Computed properties of WCuNi6 (P4/mmm)

WCuNi6 was built from WPdNi6 (P4/mmm) by replacing Pd by Cu.

We optimised the atoms and lattice with plane-wave r2SCAN in our DFT code, keeping the symmetry. For comparison we relaxed it with the hybrid HSE06 (our DFT code), PBEsol (our DFT code) and the machine-learned potential PET-OMat-S.

Computing times, on virtual CPUs of a shared AMD EPYC server
Method | k-points | One run
r2SCAN (our DFT code) | 10×10×5 | 68 s on 1 CPU
PBEsol (our DFT code) | 10×10×5 | 43 s on 1 CPU
r2SCAN (our DFT code, second run) | 10×10×5 | 33 s on 1 CPU
r2SCAN-L (VASP) | 10×10×5 | not given
HSE06 (our DFT code) | 8×8×4 | 84 s on 4 CPUs
HSEsol (our DFT code) | 8×8×4 | 60 s on 4 CPUs
PET-OMat-S | n/a | 1.6 s on 1 CPU
One run is the wall time to compute the 8-atom cell from scratch, at fixed geometry with those k-points, plus any analysis of its bands, orbitals and charges, which differs between methods.

The properties listed below are for a state with no moment on Ni. HSE06 tends to make a metal's bands too wide and its moments too large, so a GGA is often nearer to measurement. The density of states is a broadened average over interpolated bands, and can be 20% or more from the value at the Fermi level itself.

{"space_group": "P4/mmm (No. 123)", "abc_angstrom": [3.569, 3.569, 6.985], "angles": [90, 90, 90], "sites": [["Ni", "1c", 0.5, 0.5, 0], ["Ni", "1d", 0.5, 0.5, 0.5], ["Ni", "4i", 0, 0.5, 0.2508], ["Cu", "1b", 0, 0, 0.5], ["W", "1a", 0, 0, 0]]}

Property | r2SCAN | HSE06 | PBEsol | PET-OMat-S
Formation energy (eV/atom) | −0.026 | 0.087 | −0.089 | −0.066
Volume per atom (Å³) | 11.12 | 11.16 | 11.04 | 11.44
Bulk modulus (GPa) | n/a | n/a | n/a | 209
Density of states at E_F (states/eV per atom) | 0.75 | 0.40 | 0.77 | n/a
Highest phonon at Γ (cm⁻¹) | n/a | n/a | 283 | 276

It has no band gap in r2SCAN, and the states at the Fermi level are mainly Ni d. It has none in HSE06 or HSEsol either.

At 0 K, PBEsol finds no imaginary vibration at the zone centre.